Relaxed structures: NaGdSe2

In NaGdSe2, every Gd atom was replaced by Sb, Lu or Bi. Each began in the structure of NaGdSe2, and the atoms and the lattice relaxed within its symmetry.

NaGdSe2 (R-3m), spin-polarized, relaxed in BLYP+U (VASP):
{"group": "R-3m", "cell": {"a": 4.268, "c": 21.382}, "sites": [["Gd", "3b", 0, 0, 0.5], ["Na", "3a", 0, 0, 0], ["Se", "6c", 0, 0, 0.2433]]}

NaGdSe2 (R-3m), spin-polarized, relaxed in mBEEF (VASP):
{"group": "R-3m", "cell": {"a": 4.174, "c": 20.754}, "sites": [["Gd", "3b", 0, 0, 0.5], ["Na", "3a", 0, 0, 0], ["Se", "6c", 0, 0, 0.2442]]}

NaGdSe2 (R-3m), spin-polarized, relaxed in r2SCAN50 (our DFT code):
{"group": "R-3m", "cell": {"a": 4.17, "c": 20.73}, "sites": [["Gd", "3b", 0, 0, 0.5], ["Na", "3a", 0, 0, 0], ["Se", "6c", 0, 0, 0.2445]]}

NaSbSe2 (R-3m), relaxed in BLYP+U (VASP):
{"group": "R-3m", "cell": {"a": 4.25, "c": 21.635}, "sites": [["Na", "3a", 0, 0, 0], ["Sb", "3b", 0, 0, 0.5], ["Se", "6c", 0, 0, 0.2444]]}

NaSbSe2 (R-3m), relaxed in mBEEF (VASP):
{"group": "R-3m", "cell": {"a": 4.113, "c": 21.0}, "sites": [["Na", "3a", 0, 0, 0], ["Sb", "3b", 0, 0, 0.5], ["Se", "6c", 0, 0, 0.2447]]}

NaSbSe2 (R-3m), relaxed in r2SCAN50 (our DFT code):
{"group": "R-3m", "cell": {"a": 4.077, "c": 21.005}, "sites": [["Na", "3a", 0, 0, 0], ["Sb", "3b", 0, 0, 0.5], ["Se", "6c", 0, 0, 0.2435]]}

NaLuSe2 (R-3m), relaxed in BLYP+U (VASP):
{"group": "R-3m", "cell": {"a": 4.145, "c": 21.318}, "sites": [["Lu", "3b", 0, 0, 0.5], ["Na", "3a", 0, 0, 0], ["Se", "6c", 0, 0, 0.2414]]}

NaLuSe2 (R-3m), relaxed in mBEEF (VASP):
{"group": "R-3m", "cell": {"a": 4.03, "c": 20.695}, "sites": [["Lu", "3b", 0, 0, 0.5], ["Na", "3a", 0, 0, 0], ["Se", "6c", 0, 0, 0.2422]]}

NaLuSe2 (R-3m), relaxed in r2SCAN50 (our DFT code):
{"group": "R-3m", "cell": {"a": 4.047, "c": 20.702}, "sites": [["Lu", "3b", 0, 0, 0.5], ["Na", "3a", 0, 0, 0], ["Se", "6c", 0, 0, 0.2426]]}

NaBiSe2 (R-3m), relaxed in BLYP+U (VASP):
{"group": "R-3m", "cell": {"a": 4.326, "c": 21.735}, "sites": [["Bi", "3b", 0, 0, 0.5], ["Na", "3a", 0, 0, 0], ["Se", "6c", 0, 0, 0.246]]}

NaBiSe2 (R-3m), relaxed in mBEEF (VASP):
{"group": "R-3m", "cell": {"a": 4.194, "c": 21.114}, "sites": [["Bi", "3b", 0, 0, 0.5], ["Na", "3a", 0, 0, 0], ["Se", "6c", 0, 0, 0.2465]]}

NaBiSe2 (R-3m), relaxed in r2SCAN50 (our DFT code):
{"group": "R-3m", "cell": {"a": 4.157, "c": 21.072}, "sites": [["Bi", "3b", 0, 0, 0.5], ["Na", "3a", 0, 0, 0], ["Se", "6c", 0, 0, 0.2455]]}

NaSbSe2 (R-3m), held on the lattice of NaGdSe2, relaxed in PBEsol (our DFT code):
{"group": "R-3m", "cell": {"a": 4.132, "c": 20.618}, "sites": [["Na", "3a", 0, 0, 0], ["Sb", "3b", 0, 0, 0.5], ["Se", "6c", 0, 0, 0.2448]]}

NaSbSe2 (R-3m), held on the lattice of NaGdSe2, relaxed in BLYP+U (VASP):
{"group": "R-3m", "cell": {"a": 4.268, "c": 21.38}, "sites": [["Na", "3a", 0, 0, 0], ["Sb", "3b", 0, 0, 0.5], ["Se", "6c", 0, 0, 0.2447]]}

NaSbSe2 (R-3m), held on the lattice of NaGdSe2, relaxed in r2SCAN (our DFT code):
{"group": "R-3m", "cell": {"a": 4.175, "c": 20.775}, "sites": [["Na", "3a", 0, 0, 0], ["Sb", "3b", 0, 0, 0.5], ["Se", "6c", 0, 0, 0.2448]]}

NaSbSe2 (R-3m), held on the lattice of NaGdSe2, relaxed in mBEEF (VASP):
{"group": "R-3m", "cell": {"a": 4.174, "c": 20.756}, "sites": [["Na", "3a", 0, 0, 0], ["Sb", "3b", 0, 0, 0.5], ["Se", "6c", 0, 0, 0.2444]]}

NaSbSe2 (R-3m), held on the lattice of NaGdSe2, relaxed in HSE06 (our DFT code):
{"group": "R-3m", "cell": {"a": 4.177, "c": 20.891}, "sites": [["Na", "3a", 0, 0, 0], ["Sb", "3b", 0, 0, 0.5], ["Se", "6c", 0, 0, 0.2433]]}

NaSbSe2 (R-3m), held on the lattice of NaGdSe2, relaxed in r2SCAN50 (our DFT code):
{"group": "R-3m", "cell": {"a": 4.17, "c": 20.736}, "sites": [["Na", "3a", 0, 0, 0], ["Sb", "3b", 0, 0, 0.5], ["Se", "6c", 0, 0, 0.2428]]}
